Relaxed structures: Fe2Co3Ni3

In Fe2Co3Ni3, every Ni atom was replaced by Mn, Pd or Pt. Each began in the structure of Fe2Co3Ni3, and the atoms and the lattice relaxed within its symmetry.

Fe2Co3Pd3 (R-3m), held on the lattice of Fe2Co3Ni3, spin-polarized, relaxed in PBEsol (VASP):
{"group": "R-3m", "cell": {"a": 3.946, "c": 19.1}, "sites": [["Co", "3b", 0, 0, 0.5], ["Co", "6c", 0, 0, 0.3848], ["Fe", "6c", 0, 0, 0.2627], ["Pd", "3a", 0, 0, 0], ["Pd", "6c", 0, 0, 0.1309]]}
